Na2AgAuS2 (P-6m2)

Na2AgAuS2 was built from Na2AgAuTe2 (P-6m2) by replacing Te by S.

r2SCAN: meta-GGA DFT (our DFT code), gave the structure
PBEsol: plane-wave DFT (our DFT code), relaxed for itself
MACE-MPA-0: machine-learned potential, relaxed for itself
WC: plane-wave DFT with the Wu-Cohen GGA (GPAW), relaxed for itself

Computing times, on virtual CPUs of a shared AMD EPYC server
Method | k-points | One run
r2SCAN (our DFT code) | 10×10×5 | 43 s on 1 CPU
PBEsol (our DFT code) | 10×10×5 | 30 s on 1 CPU
WC (GPAW) | 10×10×5 | not given
v2-sregTM (VASP) | 10×10×5 | not given
HSE06 (our DFT code) | 10×10×5 | 34 s on 8 CPUs
MACE-MPA-0 | n/a | under 1 s on 1 CPU
One run is the wall time to compute the 6-atom cell from scratch, at fixed geometry with those k-points, plus any analysis of its bands, orbitals and charges, which differs between methods.

A machine-learned potential finds that this structure, once disturbed, distorts and gains at least 106 meV per atom. The formation energy's elemental references include the S8 molecule.

The crystal is hexagonal, P-6m2 (No. 187), with a = 4.272 Å, c = 7.808 Å. Its sites are Na 2g (0, 0, 0.248); Ag 1c (1/3, 2/3, 0); S 1d (1/3, 2/3, 1/2), 1e (2/3, 1/3, 0); Au 1f (2/3, 1/3, 1/2).

At 0 K, r2SCAN finds no imaginary vibration at the zone centre, though PBEsol finds it unstable against strain.

Property | Method and value
Formation energy (eV/atom) | r2SCAN gives −0.665, PBEsol gives −0.554, MACE-MPA-0 gives −0.546, WC gives −0.559
Volume per atom (Å³) | r2SCAN gives 20.57, PBEsol gives 20.34, MACE-MPA-0 gives 21.94, WC gives 20.50
Highest TO phonon at Γ (cm⁻¹) | r2SCAN gives 223, PBEsol gives 229, MACE-MPA-0 gives 202

It has no band gap in r2SCAN. It has none in HSE06 either. r2SCAN+SOC in our DFT code has no result, as its electronic state failed the program's own checks.